Relaxed structures: WS3

Hydrostatic pressure was applied to WS3. The atoms and the lattice relaxed at each pressure.

WS3 (P-421m), unstable to distortion according to a learned potential, relaxed in rev-vdW-DF2 (VASP):
{"group": "P-42_1m", "cell": {"a": 11.485, "c": 3.754}, "sites": [["S", "4e", 0.1385, 0.6385, 0.5025], ["S", "8f", 0.0944, 0.1951, 0.9972], ["W", "4e", 0.2218, 0.7218, 0.0026]]}

WS3 (P-421m), at 1.5 GPa, relaxed in rev-vdW-DF2 (VASP):
{"group": "P-42_1m", "cell": {"a": 10.955, "c": 3.656}, "sites": [["S", "4e", 0.1254, 0.6254, 0.5013], ["S", "8f", 0.0908, 0.1908, 0.998], ["W", "4e", 0.2162, 0.7162, 0.0015]]}
